Relaxed structures: Cd2STe

Films of Cd2STe with (11-20) faces were cut to different thicknesses. Each has the bulk's composition, and bare surfaces. The in-plane lattice was held at the bulk's, and all atoms relaxed.

The (11-20) surface of Cd2STe (P3m1), 4.3 Å film, relaxed in PBEsol (GPAW):
8
Lattice="7.1245 0 0 0 7.5132 0 0 0 15.169" pbc="T T F"
Te 4.564 6.208 6.044
S 1.031 3.812 6.569
Cd 7.043 5.928 7.171
Cd 3.364 4.088 7.308
Cd 3.364 0.331 7.861
Cd 7.043 2.171 7.998
S 1.031 0.055 8.6
Te 4.564 2.451 9.125

The (11-20) surface of Cd2STe (P3m1), 6.5 Å film, relaxed in PBEsol (GPAW):
12
Lattice="7.1245 0 0 0 7.5132 0 0 0 17.3379" pbc="T T F"
Te 4.491 6.503 6.163
S 0.938 3.675 6.546
Cd 3.307 4.171 6.889
Cd 6.996 5.837 7.012
Cd 0.323 2.449 8.669
Te 4.581 2.479 8.669
S 0.967 7.44 8.669
Cd 3.546 7.364 8.669
Cd 6.996 5.837 10.326
Cd 3.307 4.171 10.449
S 0.938 3.675 10.792
Te 4.491 6.503 11.175

The (11-20) surface of Cd2STe (P3m1), 8.7 Å film, relaxed in PBEsol (GPAW):
16
Lattice="7.1245 0 0 0 7.5132 0 0 0 19.5069" pbc="T T F"
Te 4.496 6.414 6.003
S 0.925 3.747 6.656
Cd 3.297 4.208 7.042
Cd 6.919 5.88 7.139
Cd 3.487 7.419 8.386
Cd 0.26 2.451 8.673
S 0.955 7.482 8.691
Te 4.539 2.469 8.778
Te 4.539 6.226 10.729
S 0.955 3.725 10.816
Cd 0.26 6.208 10.834
Cd 3.487 3.663 11.121
Cd 6.919 2.124 12.368
Cd 3.297 0.451 12.464
S 0.925 7.504 12.851
Te 4.496 2.658 13.504
